Relaxed structures: Cu3VSe2Te2

In Cu3VSe2Te2, one Te atom in 8 was replaced by P or Bi. All runs used one cell of 32 atoms, in which the atoms and the lattice relaxed.

Cu3VSe2Te2 (Cmm2), relaxed in r2SCAN:
{"group": "Cmm2", "cell": {"a": 8.005, "b": 8.269, "c": 5.733}, "sites": [["Cu", "2a", 0, 0, 0.0019], ["Cu", "4c", 0.25, 0.25, 0.5178], ["Se", "4e", 0, 0.2317, 0.7478], ["Te", "4d", 0.2387, 0.5, 0.2549], ["V", "2a", 0, 0, 0.5122]]}

Cu3VSe2Te2 (Cmm2), relaxed in PBEsol:
{"group": "Cmm2", "cell": {"a": 7.879, "b": 8.147, "c": 5.644}, "sites": [["Cu", "2a", 0, 0, 0.002], ["Cu", "4c", 0.25, 0.25, 0.5177], ["Se", "4e", 0, 0.2352, 0.7519], ["Te", "4d", 0.2342, 0.5, 0.2511], ["V", "2a", 0, 0, 0.5119]]}

P substituting for Te in Cu3VSe2Te2 (Cmm2), 1 in 8, relaxed in r2SCAN:
32
Lattice="-8.0045 0 -5.7594 7.9393 0 -5.6686 0.0326 -8.1942 5.714" pbc="T T T"
Se -0.038 -1.924 -9.996
Cu 1.964 -1.911 -8.571
V -0.034 0 -8.634
P 1.784 0 -7.356
Te -1.942 -4.106 -7.185
Te -5.944 0 -7.204
Te 1.853 -4.041 -7.129
Te -2.124 0 -7.127
Te 5.826 0 -7.147
Cu 0.124 0 -5.817
Cu -4.026 -4.082 -5.73
Cu 7.904 0 -5.678
Se -0.005 -6.27 -4.282
Se -4.005 -5.988 -4.278
Se -4.014 -2.161 -4.283
Se 0.017 -1.897 -4.312
Se 3.958 -6.033 -4.237
Se 3.966 -2.206 -4.233
Cu -2.009 -6.155 -2.963
Cu -1.99 -2.041 -3.001
Cu 1.996 -6.284 -2.857
V -4.004 -4.072 -2.937
V 3.968 -4.122 -2.891
Cu 1.966 -2.082 -2.925
Cu 5.962 -2.04 -2.918
V -0.009 0 -2.947
Te -1.909 -4.088 -1.471
Te 1.886 -4.153 -1.415
Cu -3.993 -4.112 -0.016
Se 0.049 -6.297 1.402
Cu -1.958 -6.154 2.713
Cu 1.998 -6.112 2.789

P substituting for Te in Cu3VSe2Te2 (Cmm2), 1 in 8, relaxed in PBEsol:
32
Lattice="-7.8752 0 -5.6736 7.8084 0 -5.5804 0.0334 -8.079 5.627" pbc="T T T"
Se -0.039 -1.925 -9.867
V -0.04 0 -8.507
Cu 1.927 -1.895 -8.449
P 1.787 0 -7.23
Te -1.875 -4.051 -7.054
Te -5.812 0 -7.072
Te 1.784 -3.982 -6.997
Te -2.123 0 -6.993
Te 5.69 0 -7.019
Cu 0.116 0 -5.722
Cu 3.88 -4.053 -5.597
Cu -3.962 -4.026 -5.644
Cu 7.769 0 -5.592
Se 0.019 -1.898 -4.27
Se -0.005 -6.154 -4.24
Se 3.893 -5.975 -4.197
Se -3.939 -5.931 -4.232
Se -3.949 -2.104 -4.244
Se 3.903 -2.149 -4.185
Cu -1.957 -2.012 -2.957
Cu -1.976 -6.068 -2.913
V -3.939 -4.013 -2.891
Cu 1.932 -2.054 -2.875
Cu 5.866 -2.011 -2.866
V -0.008 0 -2.901
Cu 1.961 -6.184 -2.822
V 3.902 -4.066 -2.844
Te 1.817 -4.097 -1.37
Te -1.841 -4.028 -1.427
Se 0.052 -6.181 1.357
Cu -1.924 -6.067 2.67
Cu 1.966 -6.025 2.752

Bi substituting for Te in Cu3VSe2Te2 (Cmm2), 1 in 8, relaxed in r2SCAN:
32
Lattice="-8.0152 0 -5.7508 8.0128 0 -5.7475 0.0012 -8.2525 5.7491" pbc="T T T"
Se -0.018 -1.916 -10.062
V -0.003 0 -8.693
Te -1.913 -4.119 -7.224
Te 1.925 -4.101 -7.216
Te -5.935 0 -7.202
Te -2.116 0 -7.218
Te 5.905 0 -7.213
Bi 2.177 0 -7.137
Cu -0.05 0 -5.743
Se -0.017 -6.337 -4.313
Se -4.012 -6.044 -4.299
Se 4.013 -6.036 -4.3
Se -4.001 -2.217 -4.301
Se 4.002 -2.209 -4.297
Se 0.005 -1.907 -4.292
Cu -2.012 -6.194 -2.983
Cu 1.995 -6.171 -3.023
V -4.001 -4.13 -2.951
Cu -6.019 -2.081 -3.024
Cu -1.999 -2.063 -2.975
Cu 2.005 -2.067 -2.964
Cu 6.002 -2.058 -2.981
V 4.013 -4.123 -2.949
V -0.008 0 -2.931
Te 1.926 -4.152 -1.467
Te -1.911 -4.133 -1.475
Cu -3.996 -4.12 -0.01
Cu 4.018 -4.132 -0.008
Cu -0.017 0 -0.013
Se 0.006 -6.346 1.457
Cu -1.998 -6.19 2.774
Cu 2.006 -6.186 2.785

Bi substituting for Te in Cu3VSe2Te2 (Cmm2), 1 in 8, relaxed in PBEsol:
32
Lattice="-7.8889 0 -5.6614 7.8845 0 -5.6552 0.0022 -8.1291 5.6583" pbc="T T T"
Se -0.02 -1.915 -9.926
V -0.005 0 -8.555
Te -1.848 -4.056 -7.09
Te 1.856 -4.039 -7.08
Te -5.805 0 -7.07
Te -2.123 0 -7.088
Te 5.775 0 -7.075
Bi 2.19 0 -6.987
Cu -0.056 0 -5.655
Se -0.018 -6.214 -4.268
Se -3.95 -5.981 -4.258
Se 3.948 -5.977 -4.251
Se -3.939 -2.152 -4.254
Se 3.937 -2.148 -4.255
Se 0.005 -1.907 -4.249
Cu 1.961 -6.083 -2.97
Cu -5.925 -2.046 -2.973
Cu -1.981 -6.102 -2.939
V -3.939 -4.068 -2.904
V 3.948 -4.061 -2.901
Cu -1.966 -2.032 -2.928
Cu 1.973 -2.037 -2.918
Cu 5.906 -2.027 -2.936
V -0.006 0 -2.885
Te -1.846 -4.073 -1.431
Te 1.858 -4.09 -1.422
Cu -3.933 -4.063 -0.011
Cu 3.954 -4.066 -0.008
Cu -0.015 0 -0.012
Se 0.007 -6.222 1.409
Cu -1.964 -6.097 2.73
Cu 1.975 -6.092 2.741
